Relaxed structures: MgMoN2

Biaxial strain was applied to MgMoN2 in the (0001) plane. Positive strain is tensile. The atoms and the rest of the lattice relaxed, so that the only stress is the imposed one.

MgMoN2 (P63/mmc), relaxed in PBEsol (VASP):
{"group": "P6_3/mmc", "cell": {"a": 2.899, "c": 10.506}, "sites": [["Mg", "2a", 0, 0, 0], ["Mo", "2d", "1/3", "2/3", 0.75], ["N", "4f", "1/3", "2/3", 0.128]]}

MgMoN2 (P63/mmc), relaxed in PBE (SIESTA):
{"group": "P6_3/mmc", "cell": {"a": 2.933, "c": 10.666}, "sites": [["Mg", "2a", 0, 0, 0], ["Mo", "2d", "1/3", "2/3", 0.75], ["N", "4f", "1/3", "2/3", 0.1285]]}

MgMoN2 (P63/mmc), -2% biaxial strain in the (0001) plane, relaxed in PBEsol (VASP):
{"group": "P6_3/mmc", "cell": {"a": 2.841, "c": 10.583}, "sites": [["Mg", "2a", 0, 0, 0], ["Mo", "2d", "1/3", "2/3", 0.75], ["N", "4f", "1/3", "2/3", 0.1278]]}

MgMoN2 (P63/mmc), -2% biaxial strain in the (0001) plane, relaxed in PBE (SIESTA):
{"group": "P6_3/mmc", "cell": {"a": 2.875, "c": 10.74}, "sites": [["Mg", "2a", 0, 0, 0], ["Mo", "2d", "1/3", "2/3", 0.75], ["N", "4f", "1/3", "2/3", 0.1283]]}

MgMoN2 (P63/mmc), -1% biaxial strain in the (0001) plane, relaxed in PBEsol (VASP):
{"group": "P6_3/mmc", "cell": {"a": 2.87, "c": 10.543}, "sites": [["Mg", "2a", 0, 0, 0], ["Mo", "2d", "1/3", "2/3", 0.75], ["N", "4f", "1/3", "2/3", 0.1279]]}

MgMoN2 (P63/mmc), -1% biaxial strain in the (0001) plane, relaxed in PBE (SIESTA):
{"group": "P6_3/mmc", "cell": {"a": 2.904, "c": 10.703}, "sites": [["Mg", "2a", 0, 0, 0], ["Mo", "2d", "1/3", "2/3", 0.75], ["N", "4f", "1/3", "2/3", 0.1285]]}

MgMoN2 (P63/mmc), +1% biaxial strain in the (0001) plane, relaxed in PBEsol (VASP):
{"group": "P6_3/mmc", "cell": {"a": 2.928, "c": 10.47}, "sites": [["Mg", "2a", 0, 0, 0], ["Mo", "2d", "1/3", "2/3", 0.75], ["N", "4f", "1/3", "2/3", 0.1281]]}

MgMoN2 (P63/mmc), +1% biaxial strain in the (0001) plane, relaxed in PBE (SIESTA):
{"group": "P6_3/mmc", "cell": {"a": 2.963, "c": 10.632}, "sites": [["Mg", "2a", 0, 0, 0], ["Mo", "2d", "1/3", "2/3", 0.75], ["N", "4f", "1/3", "2/3", 0.1286]]}

MgMoN2 (P63/mmc), +2% biaxial strain in the (0001) plane, relaxed in PBEsol (VASP):
{"group": "P6_3/mmc", "cell": {"a": 2.957, "c": 10.436}, "sites": [["Mg", "2a", 0, 0, 0], ["Mo", "2d", "1/3", "2/3", 0.75], ["N", "4f", "1/3", "2/3", 0.1281]]}

MgMoN2 (P63/mmc), +2% biaxial strain in the (0001) plane, relaxed in PBE (SIESTA):
{"group": "P6_3/mmc", "cell": {"a": 2.992, "c": 10.603}, "sites": [["Mg", "2a", 0, 0, 0], ["Mo", "2d", "1/3", "2/3", 0.75], ["N", "4f", "1/3", "2/3", 0.1286]]}

MgMoN2 (P63/mmc), +2% biaxial strain in the (0001) plane, other dimensions held, relaxed in PBEsol (VASP):
{"group": "P6_3/mmc", "cell": {"a": 2.957, "c": 10.506}, "sites": [["Mg", "2a", 0, 0, 0], ["Mo", "2d", "1/3", "2/3", 0.75], ["N", "4f", "1/3", "2/3", 0.1285]]}

MgMoN2 (P63/mmc), +2% biaxial strain in the (0001) plane, other dimensions held, relaxed in PBE (SIESTA):
{"group": "P6_3/mmc", "cell": {"a": 2.992, "c": 10.666}, "sites": [["Mg", "2a", 0, 0, 0], ["Mo", "2d", "1/3", "2/3", 0.75], ["N", "4f", "1/3", "2/3", 0.129]]}
